Relaxed structures: TaNb2VN4

One point defect at a time was put into TaNb2VN4: V vacancy; Nb vacancy (site 2 of 2). The perfect cell has 32 atoms. Its lattice was held, and the atoms relaxed.

TaNb2VN4 (P3m1), relaxed in r2SCAN+D3(BJ)-ATM:
{"group": "P3m1", "cell": {"a": 2.899, "c": 11.255}, "sites": [["N", "1c", "2/3", "1/3", 0.0031], ["N", "1c", "2/3", "1/3", 0.2604], ["N", "1c", "2/3", "1/3", 0.4909], ["N", "1c", "2/3", "1/3", 0.7457], ["Nb", "1a", 0, 0, 0.1319], ["Nb", "1a", 0, 0, 0.8751], ["Ta", "1a", 0, 0, 0.618], ["V", "1a", 0, 0, 0.3748]]}

A neutral V vacancy in TaNb2VN4 (P3m1), 32-atom cell, spin-polarized, relaxed in r2SCAN:
{"group": "P3m1", "cell": {"a": 5.811, "c": 11.274}, "sites": [["N", "1b", "1/3", "2/3", 0.2534], ["N", "1b", "1/3", "2/3", 0.51], ["N", "1b", "1/3", "2/3", 0.738], ["N", "1b", "1/3", "2/3", 0.9983], ["N", "3d", 0.3314, 0.1657, 0.2557], ["N", "3d", 0.3318, 0.1659, 0.9957], ["N", "3d", 0.3537, 0.1768, 0.5046], ["N", "3d", 0.3546, 0.1773, 0.744], ["Nb", "1a", 0, 0, 0.1248], ["Nb", "1a", 0, 0, 0.8558], ["Nb", "3d", 0.0004, 0.5002, 0.1249], ["Nb", "3d", 0.5014, 0.0027, 0.8677], ["Ta", "1a", 0, 0, 0.3942], ["Ta", "3d", 0.5009, 0.0017, 0.3821], ["V", "3d", 0.5082, 0.0164, 0.6253]]}

A neutral V vacancy in TaNb2VN4 (P3m1), 32-atom cell, spin-polarized, relaxed in PBEsol:
{"group": "P3m1", "cell": {"a": 5.778, "c": 11.208}, "sites": [["N", "1b", "1/3", "2/3", 0.253], ["N", "1b", "1/3", "2/3", 0.5102], ["N", "1b", "1/3", "2/3", 0.7385], ["N", "1b", "1/3", "2/3", 0.9981], ["N", "3d", 0.3308, 0.1654, 0.2553], ["N", "3d", 0.3312, 0.1656, 0.9954], ["N", "3d", 0.3538, 0.1769, 0.5056], ["N", "3d", 0.3549, 0.1774, 0.7437], ["Nb", "1a", 0, 0, 0.1247], ["Nb", "1a", 0, 0, 0.8557], ["Nb", "3d", 0.0004, 0.5002, 0.1247], ["Nb", "3d", 0.5013, 0.0027, 0.8679], ["Ta", "1a", 0, 0, 0.3944], ["Ta", "3d", 0.5011, 0.0021, 0.382], ["V", "3d", 0.5078, 0.0156, 0.6254]]}

A neutral V vacancy in TaNb2VN4 (P3m1), 32-atom cell, spin-polarized, relaxed in r2SCAN+D3(BJ)-ATM:
{"group": "P3m1", "cell": {"a": 5.799, "c": 11.255}, "sites": [["N", "1b", "1/3", "2/3", 0.2533], ["N", "1b", "1/3", "2/3", 0.5101], ["N", "1b", "1/3", "2/3", 0.7379], ["N", "1b", "1/3", "2/3", 0.9983], ["N", "3d", 0.3313, 0.1656, 0.2557], ["N", "3d", 0.3317, 0.1658, 0.9956], ["N", "3d", 0.3534, 0.1767, 0.5049], ["N", "3d", 0.3544, 0.1772, 0.7438], ["Nb", "1a", 0, 0, 0.1248], ["Nb", "1a", 0, 0, 0.8557], ["Nb", "3d", 0.0004, 0.5002, 0.1249], ["Nb", "3d", 0.5013, 0.0026, 0.8678], ["Ta", "1a", 0, 0, 0.3943], ["Ta", "3d", 0.5009, 0.0017, 0.3821], ["V", "3d", 0.5081, 0.0161, 0.6253]]}

A neutral Nb vacancy (site 2 of 2) in TaNb2VN4 (P3m1), 32-atom cell, relaxed in r2SCAN:
{"group": "P3m1", "cell": {"a": 5.811, "c": 11.274}, "sites": [["N", "1b", "1/3", "2/3", 0.2548], ["N", "1b", "1/3", "2/3", 0.5093], ["N", "1b", "1/3", "2/3", 0.744], ["N", "1b", "1/3", "2/3", 0.9931], ["N", "3d", 0.3316, 0.1658, 0.2528], ["N", "3d", 0.3329, 0.1664, 0.51], ["N", "3d", 0.3492, 0.1746, 0.9979], ["N", "3d", 0.3494, 0.1747, 0.7381], ["Nb", "1a", 0, 0, 0.1127], ["Nb", "3d", 0.5014, 0.0029, 0.124], ["Nb", "3d", 0.5052, 0.0105, 0.8684], ["Ta", "1a", 0, 0, 0.3819], ["Ta", "3d", 0.0005, 0.5003, 0.3819], ["V", "1a", 0, 0, 0.6379], ["V", "3d", 0.5029, 0.0059, 0.6265]]}

A neutral Nb vacancy (site 2 of 2) in TaNb2VN4 (P3m1), 32-atom cell, relaxed in PBEsol:
{"group": "P3m1", "cell": {"a": 5.778, "c": 11.208}, "sites": [["N", "1b", "1/3", "2/3", 0.2545], ["N", "1b", "1/3", "2/3", 0.5097], ["N", "1b", "1/3", "2/3", 0.7433], ["N", "1b", "1/3", "2/3", 0.9937], ["N", "3d", 0.3315, 0.1657, 0.2524], ["N", "3d", 0.3325, 0.1662, 0.5105], ["N", "3d", 0.3494, 0.1747, 0.9981], ["N", "3d", 0.3501, 0.1751, 0.738], ["Nb", "1a", 0, 0, 0.1128], ["Nb", "3d", 0.5014, 0.0027, 0.1238], ["Nb", "3d", 0.5046, 0.0092, 0.8684], ["Ta", "1a", 0, 0, 0.3818], ["Ta", "3d", 0.0005, 0.5002, 0.3818], ["V", "1a", 0, 0, 0.6375], ["V", "3d", 0.5027, 0.0054, 0.6266]]}

A neutral Nb vacancy (site 2 of 2) in TaNb2VN4 (P3m1), 32-atom cell, relaxed in r2SCAN+D3(BJ)-ATM:
{"group": "P3m1", "cell": {"a": 5.799, "c": 11.255}, "sites": [["N", "1b", "1/3", "2/3", 0.2547], ["N", "1b", "1/3", "2/3", 0.5094], ["N", "1b", "1/3", "2/3", 0.7438], ["N", "1b", "1/3", "2/3", 0.9931], ["N", "3d", 0.3316, 0.1658, 0.2527], ["N", "3d", 0.3328, 0.1664, 0.5102], ["N", "3d", 0.3488, 0.1744, 0.9977], ["N", "3d", 0.349, 0.1745, 0.7382], ["Nb", "1a", 0, 0, 0.1127], ["Nb", "3d", 0.5014, 0.0028, 0.1239], ["Nb", "3d", 0.5051, 0.0103, 0.8683], ["Ta", "1a", 0, 0, 0.3819], ["Ta", "3d", 0.0005, 0.5002, 0.3819], ["V", "1a", 0, 0, 0.6379], ["V", "3d", 0.5029, 0.0057, 0.6265]]}
